Crystal record: LiScNbCoCu2Al3 (Pm)

This crystal was built from Sc2ZrCoCu2Al3 (Amm2) by replacing 50% of the Sc by Li in an ordered pattern, then replacing Zr by Nb.

r2SCAN: meta-GGA DFT, gave the structure
HSE06: hybrid DFT, relaxed for itself
PBEsol: plane-wave DFT, relaxed for itself

Computing times, on virtual CPUs of a shared AMD EPYC server
Method | k-points | One run
r2SCAN | 8×6×5 | 2 min on 1 CPU
PBEsol | 8×6×5 | 69 s on 1 CPU
r2SCAN (second run) | 8×6×5 | 2.3 min on 2 CPUs
HSE06 | 8×6×5 | 2.4 min on 4 CPUs
One run is the wall time to compute the 9-atom cell from scratch, at fixed geometry with those k-points, plus any analysis of its bands, orbitals and charges, which differs between methods.

The properties listed below are for a state with no moment on Co. HSE06 tends to make a metal's bands too wide and its moments too large, so a GGA is often nearer to measurement. The density of states is a broadened average over interpolated bands, and can be 20% or more from the value at the Fermi level itself.

Property | Method and value
Formation energy (eV/atom) | r2SCAN gives −0.240, HSE06 gives −0.187, PBEsol gives −0.249
Volume per atom (Å³) | r2SCAN gives 15.09, HSE06 gives 15.16, PBEsol gives 14.87
Bulk modulus (GPa) | r2SCAN gives 105, PBEsol gives 108
Density of states at E_F (states/eV per atom) | r2SCAN gives 0.70, HSE06 gives 0.50, PBEsol gives 0.76
Shear modulus (GPa) | r2SCAN gives 46, PBEsol gives 39
Debye temperature from elasticity (K) | r2SCAN gives 408, PBEsol gives 375

It has no band gap in r2SCAN. It has none in HSE06 either.

At 0 K, PBEsol finds no imaginary vibration at the zone centre.

The crystal is monoclinic (Pm). Its primitive cell in POSCAR format:
LiScNbCoCu2Al3
1.0
3.8577 0 0
0 5.6072 2.9842
0 -5.7437 3.2208
Al Li Sc Co Cu Nb
3 1 1 1 2 1
Direct
0.5 0.9509 0.954
0.5 0.449 0.206
0.5 0.2075 0.441
0 0.2036 0.7941
0 0.7957 0.2071
0 0.2074 0.1993
0.5 0.8876 0.5523
0.5 0.5182 0.8631
0 0.6004 0.6035